Relaxed structures: PbTiO3

In PbTiO3, every Ti atom was replaced by Zr, Nb or Hf. Each began in the structure of PbTiO3, and the atoms and the lattice relaxed within its symmetry.

PbZrO3 (I4/m), relaxed in PBEsol (Quantum ESPRESSO):
{"group": "I4/m", "cell": {"a": 13.072, "c": 3.962}, "sites": [["O", "8h", 0.025, 0.6022, 0.5], ["O", "8h", 0.0562, 0.2334, 0], ["O", "8h", 0.1671, 0.7124, 0], ["Pb", "8h", 0.1503, 0.1748, 0.5], ["Zr", "8h", 0.0303, 0.6476, 0]]}

PbHfO3 (I4/m), held on the lattice of PbTiO3, relaxed in PBEsol (Quantum ESPRESSO):
{"group": "I4/m", "cell": {"a": 12.385, "c": 3.771}, "sites": [["Hf", "8h", 0.0195, 0.6561, 0], ["O", "8h", 0.0283, 0.6031, 0.5], ["O", "8h", 0.0452, 0.2028, 0], ["O", "8h", 0.1717, 0.6983, 0], ["Pb", "8h", 0.1528, 0.1528, 0.5]]}
